HfZr3Si4 (Pmmn)

This crystal was modelled from HfTi3Si4 (Pmm2; itself made from TiSi by substitution) by replacing Ti by Zr.

How was it computed?
The geometry is from PBEsol (VASP, 450 eV cutoff) under symmetry constraints. Values from the machine-learned potential PET-OMAD-S follow a separate relaxation.

Computing times, on virtual CPUs of a shared server
Method | k-points | One run
PBEsol (VASP) | 9×5×4 | 2.8 min on 4 CPUs
PET-OMAD-S | n/a | under 1 s on 1 CPU
One run is the wall time to compute the 16-atom cell from scratch, at fixed geometry with those k-points, plus any analysis of its bands, orbitals and charges, which differs between methods.

A machine-learned potential finds that this structure, once disturbed, distorts and gains at least 366 meV per atom. The density of states is a broadened average over interpolated bands, and can be 20% or more from the value at the Fermi level itself.

Where are the atoms?
Orthorhombic, Pmmn (No. 59, origin choice 1), with a = 3.877 Å, b = 7.566 Å, c = 9.567 Å
Si 4e (0, 0.249, 0.118), 4e (0, 0.250, 0.623)
Zr 2a (0, 0, 0.856), 2b (0, 1/2, 0.394), 2a (0, 0, 0.354)
Hf 2b (1/2, 0, 0.106)

What does the calculation predict?
Property | PBEsol | PET-OMAD-S
Formation energy (eV/atom) | −0.615 | −0.616
Volume per atom (Å³) | 17.54 | 17.54
Density of states within 0.4 eV of E_F (states/eV per atom) | 0.47 | n/a

It has no band gap in PBEsol.

What is known of its stability?
At 0 K, PET-OMAD-S finds it unstable, with imaginary vibration at the zone centre (down to 119i cm⁻¹).